Relaxed structures: ZrN

In ZrN, every Zr atom was replaced by Ti, Nb or Hf. Each began in the structure of ZrN, and the atoms and the lattice relaxed within its symmetry.

TiN (Fm-3m), held on the lattice of ZrN, relaxed in r2SCAN (VASP):
{"group": "Fm-3m", "cell": {"a": 4.588}, "sites": [["N", "4a", 0, 0, 0], ["Ti", "4b", 0, 0, 0.5]]}
